Relaxed structures: In5P4As

In In5P4As, every In atom was replaced by Al or Ga. Each began in the structure of In5P4As, and the atoms and the lattice relaxed within its symmetry.

In5P4As (Imm2), relaxed in PBE+D3(BJ) (CP2K):
{"group": "Imm2", "cell": {"a": 4.213, "b": 21.058, "c": 5.95}, "sites": [["As", "2b", 0, 0.5, 0.249], ["In", "2a", 0, 0, 0.0129], ["In", "4d", 0, 0.1998, 0.9966], ["In", "4d", 0, 0.3967, 0.9969], ["P", "4d", 0, 0.1015, 0.2507], ["P", "4d", 0, 0.2985, 0.2499]]}

Al5P4As (Imm2), relaxed in PBE+D3(BJ) (CP2K):
{"group": "Imm2", "cell": {"a": 3.887, "b": 19.439, "c": 5.495}, "sites": [["Al", "2a", 0, 0, 0.9863], ["Al", "4d", 0, 0.1999, 0.0032], ["Al", "4d", 0, 0.3966, 0.0035], ["As", "2b", 0, 0.5, 0.7507], ["P", "4d", 0, 0.1016, 0.7496], ["P", "4d", 0, 0.2985, 0.7502]]}

Ga5P4As (Imm2), held on the lattice of In5P4As, relaxed in PBE (VASP):
{"group": "Imm2", "cell": {"a": 4.248, "b": 21.23, "c": 5.999}, "sites": [["As", "2b", 0, 0.5, 0.2514], ["Ga", "2a", 0, 0, 0.0123], ["Ga", "4d", 0, 0.2002, 0.9979], ["Ga", "4d", 0, 0.3962, 0.9961], ["P", "4d", 0, 0.1017, 0.2503], ["P", "4d", 0, 0.2987, 0.2489]]}
